Relaxed structures: MnWO4

One point defect at a time was put into MnWO4: W vacancy; Mn-on-W antisite. The perfect cell has 36 atoms. Its lattice was held, and the atoms relaxed.

MnWO4 (P-1), spin-polarized, relaxed in r2SCAN:
{"group": "P-1", "cell": {"a": 4.708, "b": 5.572, "c": 5.606, "alpha": 68.07, "beta": 89.98, "gamma": 90.0}, "sites": [["Mn", "1a", 0, 0, 0], ["Mn", "1e", 0.5, 0.5, 0], ["O", "2i", 0.1816, 0.3786, 0.8202], ["O", "2i", 0.2246, 0.8157, 0.3705], ["O", "2i", 0.2755, 0.3157, 0.3706], ["O", "2i", 0.3181, 0.8786, 0.8202], ["W", "1f", 0.5, 0, 0.5], ["W", "1g", 0, 0.5, 0.5]]}

A neutral W vacancy in MnWO4 (P-1), 36-atom cell, spin-polarized, relaxed in r2SCAN:
{"group": "P-1", "cell": {"a": 7.294, "b": 7.321, "c": 7.828, "alpha": 87.6, "beta": 87.21, "gamma": 78.66}, "sites": [["Mn", "1a", 0, 0, 0], ["Mn", "1d", 0.5, 0, 0], ["Mn", "2i", 0.1611, 0.6659, 0.6714], ["Mn", "2i", 0.3361, 0.3059, 0.3179], ["O", "2i", 0.0585, 0.2636, 0.8742], ["O", "2i", 0.0973, 0.7837, 0.4287], ["O", "2i", 0.1124, 0.3719, 0.2062], ["O", "2i", 0.1328, 0.9377, 0.7393], ["O", "2i", 0.1906, 0.4078, 0.5602], ["O", "2i", 0.2128, 0.567, 0.8963], ["O", "2i", 0.2697, 0.0875, 0.4333], ["O", "2i", 0.2743, 0.9178, 0.1191], ["O", "2i", 0.378, 0.5543, 0.258], ["O", "2i", 0.4129, 0.147, 0.7466], ["O", "2i", 0.4419, 0.7317, 0.5405], ["O", "2i", 0.4557, 0.2029, 0.1397], ["W", "1c", 0, 0.5, 0], ["W", "2i", 0.1791, 0.1688, 0.6586], ["W", "2i", 0.3357, 0.7854, 0.3275]]}

A neutral W vacancy in MnWO4 (P-1), 36-atom cell, spin-polarized, relaxed in PBEsol:
{"group": "P-1", "cell": {"a": 7.235, "b": 7.256, "c": 7.696, "alpha": 87.28, "beta": 86.92, "gamma": 79.45}, "sites": [["Mn", "1f", 0.5, 0, 0.5], ["Mn", "1h", 0.5, 0.5, 0.5], ["Mn", "2i", 0.1671, 0.6593, 0.171], ["Mn", "2i", 0.1919, 0.161, 0.1827], ["O", "2i", 0.0565, 0.8743, 0.7565], ["O", "2i", 0.0685, 0.7164, 0.392], ["O", "2i", 0.0893, 0.3038, 0.9395], ["O", "2i", 0.1249, 0.39, 0.2895], ["O", "2i", 0.2287, 0.9374, 0.0474], ["O", "2i", 0.2396, 0.4402, 0.622], ["O", "2i", 0.2821, 0.5925, 0.9328], ["O", "2i", 0.298, 0.0511, 0.365], ["O", "2i", 0.3556, 0.0842, 0.751], ["O", "2i", 0.4171, 0.2274, 0.0674], ["O", "2i", 0.4211, 0.7652, 0.614], ["O", "2i", 0.4324, 0.6296, 0.2436], ["W", "1g", 0, 0.5, 0.5], ["W", "2i", 0.2902, 0.8352, 0.827], ["W", "2i", 0.332, 0.3225, 0.8428]]}

A neutral Mn-on-W antisite in MnWO4 (P-1), 36-atom cell, spin-polarized, relaxed in r2SCAN:
36
Lattice="-5.6066 4.7084 0.0317 -2.051 -4.7075 5.1802 3.5535 4.7067 5.1478" pbc="T T T"
W -2.933 2.282 0.19
O -3.964 3.637 0.787
O -2.803 1.299 1.738
O 0.147 0.824 1.819
Mn -6.5 2.412 2.541
Mn -1.026 2.354 2.59
Mn -3.83 4.708 2.606
O -2.322 -0.898 3.219
O 0.751 3.409 3.441
O -2.2 3.884 3.36
O -4.907 3.361 3.577
O -3.84 0.965 4.228
O -0.789 1.604 4.35
O -3.695 5.779 4.424
O -6.457 1.523 4.605
O -0.797 6.026 4.604
W 0.881 2.425 4.99
Mn -2.067 4.576 5.129
Mn -2.037 -4.576 5.23
Mn -2.052 0 5.18
W -4.855 2.354 5.196
O 2.298 3.389 5.724
O -3.254 3.186 5.786
O -3.314 -1.604 6.01
O -0.264 -0.965 6.132
O -0.323 3.601 6.131
O -4.803 1.347 6.815
O 0.891 1.398 6.801
O -1.873 5.41 6.968
O -1.781 0.898 7.141
W -0.17 0.199 7.699
W -0.38 4.507 7.809
Mn -3.211 2.296 7.851
O -4.284 4.006 8.572
O -1.441 3.308 8.707
O -0.227 1.106 9.377

A neutral Mn-on-W antisite in MnWO4 (P-1), 36-atom cell, spin-polarized, relaxed in PBEsol:
36
Lattice="-5.5393 4.6526 0.0946 -2.0843 -4.6514 5.1641 3.4518 4.6501 5.0681" pbc="T T T"
W -2.883 2.365 0.128
O -3.943 3.658 0.883
O 0.125 0.85 1.791
O -2.761 1.314 1.752
Mn -1.043 2.326 2.582
Mn -6.483 2.362 2.631
Mn -3.813 4.652 2.629
O -2.281 -0.911 3.239
O 0.674 3.338 3.412
O -2.211 3.801 3.372
O -4.918 3.311 3.555
O -3.793 0.969 4.274
O -0.845 1.522 4.328
O -3.682 5.646 4.375
O -0.865 5.998 4.539
O -6.442 1.452 4.606
W 0.796 2.286 5.035
Mn -2.096 4.54 5.104
Mn -2.074 -4.54 5.224
Mn -2.085 0 5.164
W -4.855 2.326 5.211
O 2.23 3.304 5.692
O -3.268 3.201 5.816
O -3.325 -1.522 5.999
O -0.427 3.6 6.028
O -0.377 -0.969 6.053
O 0.772 1.346 6.757
O -4.792 1.341 6.867
O -1.953 5.419 6.934
O -1.889 0.911 7.088
W -0.334 0.089 7.719
W -0.385 4.561 7.676
Mn -3.227 2.29 7.791
O -1.491 3.304 8.639
O -4.305 3.883 8.556
O -0.292 1.05 9.367
